Relaxed structures: CsCl

In CsCl, one Cs atom in 16 was replaced by K, Rb or Ba. All runs used one cell of 32 atoms, in which the atoms and the lattice relaxed.

K substituting for Cs in CsCl (Fm-3m), 1 in 16, relaxed in r2SCAN (VASP):
{"group": "Im-3m", "cell": {"a": 13.939}, "sites": [["Cl", "8c", 0.25, 0.25, 0.25], ["Cl", "12d", 0, 0.25, 0.5], ["Cl", "12e", 0, 0, 0.2382], ["Cs", "6b", 0, 0, 0.5], ["Cs", "24h", 0, 0.2485, 0.2485], ["K", "2a", 0, 0, 0]]}

K substituting for Cs in CsCl (Fm-3m), 1 in 16, relaxed in PBEsol (VASP):
{"group": "Im-3m", "cell": {"a": 13.734}, "sites": [["Cl", "8c", 0.25, 0.25, 0.25], ["Cl", "12d", 0, 0.25, 0.5], ["Cl", "12e", 0, 0, 0.2395], ["Cs", "6b", 0, 0, 0.5], ["Cs", "24h", 0, 0.2486, 0.2486], ["K", "2a", 0, 0, 0]]}

K substituting for Cs in CsCl (Fm-3m), 1 in 16, relaxed in LDA (SIESTA):
{"group": "Im-3m", "cell": {"a": 13.38}, "sites": [["Cl", "8c", 0.25, 0.25, 0.25], ["Cl", "12d", 0, 0.25, 0.5], ["Cl", "12e", 0, 0, 0.2388], ["Cs", "6b", 0, 0, 0.5], ["Cs", "24h", 0, 0.2488, 0.2488], ["K", "2a", 0, 0, 0]]}

Rb substituting for Cs in CsCl (Fm-3m), 1 in 16, relaxed in r2SCAN (VASP):
{"group": "Im-3m", "cell": {"a": 13.971}, "sites": [["Cl", "8c", 0.25, 0.25, 0.25], ["Cl", "12d", 0, 0.25, 0.5], ["Cl", "12e", 0, 0, 0.2435], ["Cs", "6b", 0, 0, 0.5], ["Cs", "24h", 0, 0.2492, 0.2492], ["Rb", "2a", 0, 0, 0]]}

Rb substituting for Cs in CsCl (Fm-3m), 1 in 16, relaxed in PBEsol (VASP):
{"group": "Im-3m", "cell": {"a": 13.761}, "sites": [["Cl", "8c", 0.25, 0.25, 0.25], ["Cl", "12d", 0, 0.25, 0.5], ["Cl", "12e", 0, 0, 0.2442], ["Cs", "6b", 0, 0, 0.5], ["Cs", "24h", 0, 0.2492, 0.2492], ["Rb", "2a", 0, 0, 0]]}

Rb substituting for Cs in CsCl (Fm-3m), 1 in 16, relaxed in LDA (SIESTA):
{"group": "Im-3m", "cell": {"a": 13.408}, "sites": [["Cl", "8c", 0.25, 0.25, 0.25], ["Cl", "12d", 0, 0.25, 0.5], ["Cl", "12e", 0, 0, 0.244], ["Cs", "6b", 0, 0, 0.5], ["Cs", "24h", 0, 0.2493, 0.2493], ["Rb", "2a", 0, 0, 0]]}

Ba substituting for Cs in CsCl (Fm-3m), 1 in 16, relaxed in r2SCAN (VASP):
{"group": "Im-3m", "cell": {"a": 13.935}, "sites": [["Ba", "2a", 0, 0, 0], ["Cl", "8c", 0.25, 0.25, 0.25], ["Cl", "12d", 0, 0.25, 0.5], ["Cl", "12e", 0, 0, 0.2253], ["Cs", "6b", 0, 0, 0.5], ["Cs", "24h", 0, 0.2505, 0.2505]]}

Ba substituting for Cs in CsCl (Fm-3m), 1 in 16, relaxed in PBEsol (VASP):
{"group": "Im-3m", "cell": {"a": 13.719}, "sites": [["Ba", "2a", 0, 0, 0], ["Cl", "8c", 0.25, 0.25, 0.25], ["Cl", "12d", 0, 0.25, 0.5], ["Cl", "12e", 0, 0, 0.2258], ["Cs", "6b", 0, 0, 0.5], ["Cs", "24h", 0, 0.2504, 0.2504]]}

Ba substituting for Cs in CsCl (Fm-3m), 1 in 16, relaxed in LDA (GPAW):
{"group": "Im-3m", "cell": {"a": 13.39}, "sites": [["Ba", "2a", 0, 0, 0], ["Cl", "8c", 0.25, 0.25, 0.25], ["Cl", "12d", 0, 0.25, 0.5], ["Cl", "12e", 0, 0, 0.2292], ["Cs", "6b", 0, 0, 0.5], ["Cs", "24h", 0, 0.2507, 0.2507]]}
